SnVOF5 (C2/m)

The starting structure is that of Sn2OF5 (C2/m), with the Sn on one of its sites replaced by V.

Method
VASP relaxed the atoms and the lattice in PBE+U, with PBE PAW potentials (O, F, V_pv, Sn_d), a 520 eV cutoff, Gaussian smearing of 0.05 eV, U = 3.25 eV on V d and 5×5×3 k-points along the computed cell's own vectors. r2SCAN was run once at that geometry, with no U, from the same starting spins. The spins are collinear and spin–orbit coupling is left out, so no moment has an orbital part. An atom's moment is the part within a sphere round it, so the atoms' moments needn't add up to the cell's. In a test, such moments on V to Ni lay typically 0.2 to 0.4 μB from measured ordered moments. In a test, a search of spin orders like the one below ended with antiparallel spins for three in four known antiferromagnets, and with parallel ones for seven in eight ferromagnets.

Computing times, on virtual CPUs of a shared server
Method | k-points | Work | Runs | Total CPU time
PBE+U (VASP) | 5×5×3 | 1 cell of 16 atoms, relaxed | 4 | 2 h
r2SCAN (VASP) | 5×5×3 | 1 cell of 16 atoms, fixed geometry | 1 | 70 min
A total includes any relaxation, mostly from another method's geometry, and further runs for band edges, spin states, other properties or references, whose cells and meshes can differ.

The PBE+U formation energy is against the pure elements, each relaxed by the same method but with no U on V. It includes the fitted corrections of Wang et al. (2021) that the Materials Project uses: −0.687 eV for each O, −0.462 eV for each F and −1.700 eV for each V. In a test on known compounds, such values lay typically 0.05 eV per atom from measured enthalpies, and over 0.18 in one case of ten. It doesn't show whether the crystal is stable against other compounds.

Structure
The crystal is monoclinic, C2/m (No. 12), with a = 9.114 Å, b = 6.613 Å, c = 8.140 Å, β = 115.7°. These and the sites are of the conventional cell, and the computed one has 16 atoms.

Element | Site | Position | Spin moment in PBE+U (μB) | Spin moment in r2SCAN (μB)
O | 4h | 0, 0.1884, 1/2 | −0.03 | −0.04
F | 4i | 0.8196, 0, 0.1678 | −0.03 | −0.04
F | 4i | 0.2698, 0, 0.5001 | −0.01 | −0.01
F | 4i | 0.3890, 0, 0.2291 | 0.00 | 0.00
F | 8j | 0.0861, 0.2031, 0.2051 | 0.01 | 0.02
V | 4i | 0.0304, 0, 0.3302 | 1.00 | 0.99
Sn | 2b | 0, 1/2, 0 | −0.01 | −0.01
Sn | 2d | 0, 1/2, 1/2 | 0.02 | 0.03

Results
Net spin moment of the 16-atom cell: PBE+U gives 2.00 μB, r2SCAN gives 2.00 μB
Formation energy: PBE+U gives −2.776 eV/atom
Volume: PBE+U gives 13.82 Å³ per atom

In PBE+U the state given has parallel spins, and a gap at the computed k-points. Its spins started with sizes of 3 μB on V. The crystal was first relaxed from a start with parallel spins, and one other pattern of signs was then tried at that geometry. The first state is the one given. The other had antiparallel spins that cancel, and lay 5 meV per atom of V above it. So small a difference leaves the true order open. The relaxation kept the symmetry of the atoms and their starting spins. Any distortions of under 0.02 Å were then averaged out.